Relaxed structures: RuP2

Films of RuP2 were cut with (010), (100) or (110) faces. Each has the bulk's composition, and bare surfaces. The in-plane lattice was held at the bulk's, and all atoms relaxed.

The (010) surface of RuP2 (Pnnm), 11.7 Å film, relaxed in PBEsol (GPAW):
12
Lattice="2.8627 0 0 0 5.1097 0 0 0 23.3078" pbc="T T F"
P 1.431 3.379 6.476
Ru 0 5.061 7.372
P 1.431 1.742 7.993
P 0 4.287 9.429
Ru 1.431 2.564 10.201
P 0 0.851 10.93
P 1.431 3.406 12.378
Ru 0 0.009 13.107
P 1.431 1.732 13.879
P 0 4.297 15.314
Ru 1.431 2.506 15.936
P 0 0.824 16.832

The (110) surface of RuP2 (Pnnm), 7.7 Å film, relaxed in PBEsol (GPAW):
12
Lattice="2.8627 0 0 0 7.7852 0 0 0 20.4373" pbc="T T F"
P 0 2.12 7.026
P 1.431 6.166 7.613
Ru 1.431 0.594 8.315
Ru 0 4.403 8.289
P 1.431 2.775 9.123
P 0 7.782 10.092
P 0 5.52 10.345
P 1.431 2.742 11.314
Ru 0 1.114 12.148
Ru 1.431 4.922 12.122
P 1.431 7.136 12.824
P 0 3.396 13.411
